Relaxed structures: Ba2SnTiO6

Shear strain was applied to Ba2SnTiO6 between [100] and [001]. The strain is the decrease of the right angle between them, in hundredths of a radian. Indices refer to the conventional cell of the ordered crystal (P4/mmm). On the cubic axes of the simpler crystal in which Ti and Sn aren't told apart, [001] is of the type <100> and [100] is of the type <110>. Only the atoms relaxed in the strained cells.

Ba2SnTiO6 (P4/mmm), +1.5% shear strain between [100] and [001], relaxed in PBE (VASP):
{"group": "P2/m", "cell": {"a": 4.126, "b": 5.803, "c": 5.803, "beta": 90.86}, "sites": [["Ba", "1b", 0, 0.5, 0], ["Ba", "1c", 0, 0, 0.5], ["O", "1a", 0, 0, 0], ["O", "1f", 0, 0.5, 0.5], ["O", "4o", 0.4995, 0.2569, 0.2569], ["Sn", "1d", 0.5, 0, 0], ["Ti", "1h", 0.5, 0.5, 0.5]]}

Ba2SnTiO6 (P4/mmm), +3% shear strain between [100] and [001], relaxed in PBE (VASP):
{"group": "P2/m", "cell": {"a": 4.126, "b": 5.803, "c": 5.804, "beta": 91.72}, "sites": [["Ba", "1b", 0, 0.5, 0], ["Ba", "1c", 0, 0, 0.5], ["O", "1a", 0, 0, 0], ["O", "1f", 0, 0.5, 0.5], ["O", "4o", 0.4991, 0.2569, 0.2569], ["Sn", "1d", 0.5, 0, 0], ["Ti", "1h", 0.5, 0.5, 0.5]]}

Ba2SnTiO6 (P4/mmm), +4.5% shear strain between [100] and [001], relaxed in PBE (VASP):
{"group": "P2/m", "cell": {"a": 4.127, "b": 5.803, "c": 5.804, "beta": 92.58}, "sites": [["Ba", "1b", 0, 0.5, 0], ["Ba", "1c", 0, 0, 0.5], ["O", "1a", 0, 0, 0], ["O", "1f", 0, 0.5, 0.5], ["O", "4o", 0.4986, 0.2569, 0.257], ["Sn", "1d", 0.5, 0, 0], ["Ti", "1h", 0.5, 0.5, 0.5]]}
